Relaxed structures: WTiO4

In WTiO4, a fraction x of the Ti atoms was replaced by Hf. Every composition used one cell of 12 atoms with 2 of these sites, and the atoms and the lattice relaxed.

WTiO4 (Pmmm), unstable to distortion according to a learned potential, relaxed in PBE (SIESTA):
{"group": "Pmmm", "cell": {"a": 2.871, "b": 6.8, "c": 6.816}, "sites": [["O", "2o", 0.5, 0.2933, 0], ["O", "2p", 0.5, 0.2075, 0.5], ["O", "2q", 0, 0, 0.2126], ["O", "2r", 0, 0.5, 0.3031], ["Ti", "1e", 0, 0.5, 0], ["Ti", "1h", 0.5, 0.5, 0.5], ["W", "1b", 0.5, 0, 0], ["W", "1c", 0, 0, 0.5]]}

W2HfTiO8 (Pmmm), unstable to distortion according to a learned potential, relaxed in r2SCAN (VASP):
{"group": "Pmmm", "cell": {"a": 2.95, "b": 6.794, "c": 6.819}, "sites": [["Hf", "1c", 0, 0, 0.5], ["O", "2m", 0, 0.2104, 0], ["O", "2n", 0, 0.3078, 0.5], ["O", "2s", 0.5, 0, 0.2933], ["O", "2t", 0.5, 0.5, 0.2059], ["Ti", "1h", 0.5, 0.5, 0.5], ["W", "1b", 0.5, 0, 0], ["W", "1e", 0, 0.5, 0]]}

W2HfTiO8 (Pmmm), unstable to distortion according to a learned potential, relaxed in PBEsol (Quantum ESPRESSO):
{"group": "Pmmm", "cell": {"a": 2.916, "b": 6.8, "c": 6.836}, "sites": [["Hf", "1c", 0, 0, 0.5], ["O", "2m", 0, 0.2107, 0], ["O", "2n", 0, 0.308, 0.5], ["O", "2s", 0.5, 0, 0.2904], ["O", "2t", 0.5, 0.5, 0.2068], ["Ti", "1h", 0.5, 0.5, 0.5], ["W", "1b", 0.5, 0, 0], ["W", "1e", 0, 0.5, 0]]}

W2HfTiO8 (Pmmm), unstable to distortion according to a learned potential, relaxed in PBE (SIESTA):
{"group": "Pmmm", "cell": {"a": 2.961, "b": 6.847, "c": 6.882}, "sites": [["Hf", "1c", 0, 0, 0.5], ["O", "2m", 0, 0.2102, 0], ["O", "2n", 0, 0.3088, 0.5], ["O", "2s", 0.5, 0, 0.2912], ["O", "2t", 0.5, 0.5, 0.205], ["Ti", "1h", 0.5, 0.5, 0.5], ["W", "1b", 0.5, 0, 0], ["W", "1e", 0, 0.5, 0]]}

WHfO4 (Pmmm), relaxed in r2SCAN (VASP):
{"group": "Pmmm", "cell": {"a": 3.052, "b": 6.829, "c": 6.852}, "sites": [["Hf", "1c", 0, 0, 0.5], ["Hf", "1h", 0.5, 0.5, 0.5], ["O", "2m", 0, 0.2093, 0], ["O", "2n", 0, 0.3016, 0.5], ["O", "2s", 0.5, 0, 0.2971], ["O", "2t", 0.5, 0.5, 0.1981], ["W", "1b", 0.5, 0, 0], ["W", "1e", 0, 0.5, 0]]}

WHfO4 (Pmmm), relaxed in PBE (SIESTA):
{"group": "Pmmm", "cell": {"a": 3.077, "b": 6.887, "c": 6.905}, "sites": [["Hf", "1c", 0, 0, 0.5], ["Hf", "1h", 0.5, 0.5, 0.5], ["O", "2m", 0, 0.2085, 0], ["O", "2n", 0, 0.3018, 0.5], ["O", "2s", 0.5, 0, 0.2962], ["O", "2t", 0.5, 0.5, 0.1966], ["W", "1b", 0.5, 0, 0], ["W", "1e", 0, 0.5, 0]]}
